FeTi2S2Se2 (C2/m)

The starting structure is that of FeTi2S4 (C2/m), with half of the S replaced by Se in one ordered arrangement.

How was it computed?
Structure relaxed by PBEsol in a DFT program. Relaxed separately: the machine-learned potential PET-OMat-S and r2SCAN.

Computing times, on virtual CPUs of a shared Intel Xeon (Granite Rapids) server
Method | k-points | One run
PBEsol | 11×11×7 | 2.3 min on 2 CPUs
r2SCAN | 11×11×7 | 65 s on 4 CPUs
PET-OMat-S | n/a | under 1 s on 1 CPU
One run is the wall time to compute the 7-atom cell from scratch, at fixed geometry with those k-points, plus any analysis of its bands, orbitals and charges, which differs between methods.

The density of states is a broadened average over interpolated bands, and can be 20% or more from the value at the Fermi level itself. The properties listed below are for a state with no moment on Fe. The formation energy's elemental references include the S8 molecule.

Where are the atoms?
{"space_group": "C2/m (No. 12)", "abc_angstrom": [12.403, 3.363, 5.813], "angles": [90, 115.85, 90], "sites": [["S", "4i", 0.3841, 0, 0.0376], ["Ti", "4i", 0.253, 0, 0.2468], ["Fe", "2a", 0, 0, 0], ["Se", "4i", 0.1066, 0, 0.4509]]}

What does the calculation predict?
Property | PBEsol | PET-OMat-S | r2SCAN
Formation energy (eV/atom) | −1.123 | −1.009 | −1.104
Volume per atom (Å³) | 15.59 | 17.28 | 16.44
Bulk modulus (GPa) | 118 | 87 | n/a
Density of states at E_F (states/eV per atom) | 0.51 | n/a | 0.63
Shear modulus (GPa) | 82 | 53 | n/a
Debye temperature from elasticity (K) | 501 | 411 | n/a
Highest phonon at Γ (cm⁻¹) | 360 | 342 | n/a

It has no band gap in PBEsol, and the states at the Fermi level are mainly Ti d and Fe d.

What is known of its stability?
At 0 K, PBEsol finds no imaginary vibration at the zone centre, though PET-OMat-S finds it unstable, with imaginary vibration in a supercell of 56 atoms (down to 43i cm⁻¹).